Relaxed structures: CrRh5

Superlattices of CrRh5 and CrRu5 were built with (110) interfaces. Each has n planes of Rh and then n of Ru, and n was varied. Indices refer to the conventional cell of the ordered crystal (P4/mmm). On the cubic axes of the simpler crystal in which Cr and Rh aren't told apart, (110) is of the type {100}. Each stands free: its atoms and lattice relaxed, so the two kinds of layer share one in-plane lattice. The two pure crystals are given unstrained, in the same structure.

Cr2Ru5Rh5 (Pmmm), 1 + 1 superlattice, relaxed in PBEsol (VASP):
{"group": "Pmmm", "cell": {"a": 3.745, "b": 3.776, "c": 11.103}, "sites": [["Cr", "1a", 0, 0, 0], ["Cr", "1f", 0.5, 0.5, 0], ["Rh", "1g", 0, 0.5, 0.5], ["Rh", "2r", 0, 0.5, 0.1591], ["Rh", "2t", 0.5, 0.5, 0.3319], ["Ru", "1d", 0.5, 0, 0.5], ["Ru", "2q", 0, 0, 0.3306], ["Ru", "2s", 0.5, 0, 0.154]]}

Cr2Ru5Rh5 (Pmma), 2 + 2 superlattice, relaxed in PBEsol (VASP):
{"group": "Pmma", "cell": {"a": 3.751, "b": 11.143, "c": 7.519}, "sites": [["Cr", "2e", 0.25, 0, 0.1249], ["Cr", "2e", 0.25, 0, 0.6268], ["Rh", "2f", 0.25, 0.5, 0.3713], ["Rh", "4k", 0.25, 0.1556, 0.3738], ["Rh", "4k", 0.25, 0.3314, 0.6277], ["Ru", "2f", 0.25, 0.5, 0.8783], ["Ru", "4k", 0.25, 0.1586, 0.8756], ["Ru", "4k", 0.25, 0.3306, 0.1216]]}

CrRu5 (P4/mmm), relaxed in PBEsol (VASP):
{"group": "P4/mmm", "cell": {"a": 2.653, "c": 11.141}, "sites": [["Cr", "1a", 0, 0, 0], ["Ru", "1d", 0.5, 0.5, 0.5], ["Ru", "2g", 0, 0, 0.3302], ["Ru", "2h", 0.5, 0.5, 0.1591]]}
